Relaxed structures: Zn3P2

Biaxial strain was applied to Zn3P2 in the (001) plane. Positive strain is tensile. The atoms and the rest of the lattice relaxed, so that the only stress is the imposed one.

Zn3P2 (P42/nmc), -1.6% biaxial strain in the (001) plane, relaxed in PBE (VASP):
{"group": "P4_2/nmc", "origin": 2, "cell": {"a": 7.995, "c": 11.605}, "sites": [["P", "4c", 0.25, 0.75, 0.5046], ["P", "4d", 0.25, 0.25, 0.004], ["P", "8f", 0.0043, 0.5043, 0.25], ["Zn", "8g", 0.0037, 0.75, 0.3973], ["Zn", "8g", 0.0323, 0.75, 0.8569], ["Zn", "8g", 0.0331, 0.25, 0.865]]}

Zn3P2 (P42/nmc), -0.8% biaxial strain in the (001) plane, relaxed in PBE (VASP):
{"group": "P4_2/nmc", "origin": 2, "cell": {"a": 8.06, "c": 11.517}, "sites": [["P", "4c", 0.25, 0.75, 0.5045], ["P", "4d", 0.25, 0.25, 0.0039], ["P", "8f", 0.0043, 0.5043, 0.25], ["Zn", "8g", 0.0036, 0.75, 0.3981], ["Zn", "8g", 0.0325, 0.75, 0.8564], ["Zn", "8g", 0.0331, 0.25, 0.8647]]}

Zn3P2 (P42/nmc), +0.8% biaxial strain in the (001) plane, relaxed in PBE (VASP):
{"group": "P4_2/nmc", "origin": 2, "cell": {"a": 8.189, "c": 11.342}, "sites": [["P", "4c", 0.25, 0.75, 0.5039], ["P", "4d", 0.25, 0.25, 0.0038], ["P", "8f", 0.0043, 0.5043, 0.25], ["Zn", "8g", 0.0031, 0.75, 0.3996], ["Zn", "8g", 0.0335, 0.75, 0.8557], ["Zn", "8g", 0.0339, 0.25, 0.8637]]}

Zn3P2 (P42/nmc), +1.6% biaxial strain in the (001) plane, relaxed in PBE (VASP):
{"group": "P4_2/nmc", "origin": 2, "cell": {"a": 8.254, "c": 11.254}, "sites": [["P", "4c", 0.25, 0.75, 0.5024], ["P", "4d", 0.25, 0.25, 0.0038], ["P", "8f", 0.0039, 0.5039, 0.25], ["Zn", "8g", 0.0022, 0.75, 0.3999], ["Zn", "8g", 0.0352, 0.25, 0.8628], ["Zn", "8g", 0.0357, 0.75, 0.8557]]}

Zn3P2 (P42/nmc), +1.6% biaxial strain in the (001) plane, other dimensions held, relaxed in PBE (VASP):
{"group": "P4_2/nmc", "origin": 2, "cell": {"a": 8.254, "c": 11.437}, "sites": [["P", "4c", 0.25, 0.75, 0.5039], ["P", "4d", 0.25, 0.25, 0.0031], ["P", "8f", 0.0046, 0.5046, 0.25], ["Zn", "8g", 0.0026, 0.75, 0.4016], ["Zn", "8g", 0.0367, 0.25, 0.8621], ["Zn", "8g", 0.0368, 0.75, 0.8546]]}
